Relaxed structures: ScTaO4

In ScTaO4, one Sc atom in 4 was replaced by Ca or Zr. All runs used one cell of 24 atoms, in which the atoms and the lattice relaxed.

Ca substituting for Sc in ScTaO4 (P2/c), 1 in 4, spin-polarized, relaxed in r2SCAN:
24
Lattice="-4.7156 0 -5.1389 5.044 0 -5.2077 -4.8798 -5.7156 0.0344" pbc="T T T"
Ta -4.585 -4.704 -9.029
Ca -2.153 -1.798 -9.036
O -3.375 -3.595 -8.128
O 1.277 -0.645 -8.126
O -5.722 -5.162 -7.419
O -1.03 -2.265 -7.095
Ta 0.205 -0.992 -6.467
Sc -2.246 -3.885 -6.406
O 1.44 -2.265 -5.838
O -3.402 -2.164 -5.64
O -3.627 -5.162 -5.445
O -8.492 -5.046 -5.431
O 4.037 -0.502 -4.957
O -0.867 -0.645 -4.807
O -5.975 -3.595 -4.737
O -1.154 -3.512 -4.614
Sc -2.317 -1.841 -3.863
Ta -4.764 -4.704 -3.835
O -3.479 -3.512 -3.112
O 1.089 -0.502 -2.837
O -5.901 -5.046 -2.226
O -1.231 -2.164 -2.086
Sc -2.388 -3.885 -1.319
Ta 0.041 -0.994 -1.293

Ca substituting for Sc in ScTaO4 (P2/c), 1 in 4, spin-polarized, relaxed in PBEsol:
24
Lattice="-4.7078 0 -5.1216 5.0336 0 -5.1882 -4.8707 -5.6967 0.0333" pbc="T T T"
Ta -4.578 -4.687 -8.991
Ca -2.15 -1.795 -9.004
O -3.359 -3.58 -8.095
O 1.266 -0.649 -8.108
O -5.711 -5.138 -7.388
O -1.042 -2.258 -7.074
Sc -2.232 -3.871 -6.385
Ta 0.204 -1.007 -6.444
O 1.449 -2.258 -5.813
O -3.399 -2.163 -5.615
O -3.623 -5.138 -5.432
O -8.476 -5.039 -5.409
O 4.015 -0.493 -4.938
O -0.859 -0.649 -4.779
O -5.975 -3.58 -4.725
O -1.157 -3.492 -4.597
Ta -4.756 -4.687 -3.829
Sc -2.313 -1.831 -3.85
O -3.47 -3.492 -3.102
O 1.1 -0.493 -2.828
O -5.892 -5.039 -2.223
O -1.227 -2.163 -2.084
Sc -2.394 -3.871 -1.314
Ta 0.041 -0.988 -1.289

Zr substituting for Sc in ScTaO4 (P2/c), 1 in 4, spin-polarized, relaxed in r2SCAN:
24
Lattice="-4.6741 0 -5.1158 4.9713 0 -5.1576 -4.8227 -5.7057 0.0209" pbc="T T T"
Ta -4.538 -4.704 -8.965
Zr -2.151 -1.83 -8.979
O -3.302 -3.497 -8.178
O 1.279 -0.611 -8.055
O -5.662 -5.109 -7.357
O -1.079 -2.2 -7.196
Sc -2.216 -3.864 -6.375
Ta 0.186 -0.975 -6.421
O -3.38 -2.196 -5.624
O 1.45 -2.2 -5.646
O -8.445 -5.091 -5.423
O -3.612 -5.109 -5.443
O -0.908 -0.611 -4.786
O 3.88 -0.608 -4.832
O -5.972 -3.497 -4.623
O -1.133 -3.523 -4.631
Ta -4.736 -4.704 -3.835
Sc -2.3 -1.857 -3.842
O -3.467 -3.523 -3.053
O 1.166 -0.608 -2.894
O -5.8 -5.091 -2.219
O -1.22 -2.196 -2.06
Sc -2.383 -3.864 -1.309
Ta 0.037 -1.001 -1.284

Zr substituting for Sc in ScTaO4 (P2/c), 1 in 4, spin-polarized, relaxed in PBEsol:
24
Lattice="-4.6657 0 -5.105 4.948 0 -5.1337 -4.8069 -5.6927 0.0143" pbc="T T T"
Zr -2.156 -1.845 -8.952
Ta -4.541 -4.699 -8.942
O -3.297 -3.489 -8.154
O 1.264 -0.615 -8.032
O -5.661 -5.097 -7.331
O -1.083 -2.196 -7.184
Sc -2.22 -3.848 -6.358
Ta 0.176 -0.966 -6.399
O -3.377 -2.188 -5.604
O 1.436 -2.196 -5.614
O -8.419 -5.077 -5.426
O -3.6 -5.097 -5.438
O -0.911 -0.615 -4.767
O 3.862 -0.607 -4.802
O -5.963 -3.489 -4.616
O -1.14 -3.511 -4.619
Ta -4.72 -4.699 -3.828
Sc -2.298 -1.859 -3.832
O -3.455 -3.511 -3.045
O 1.156 -0.607 -2.891
O -5.79 -5.077 -2.21
O -1.218 -2.188 -2.06
Sc -2.375 -3.848 -1.307
Ta 0.035 -0.992 -1.28
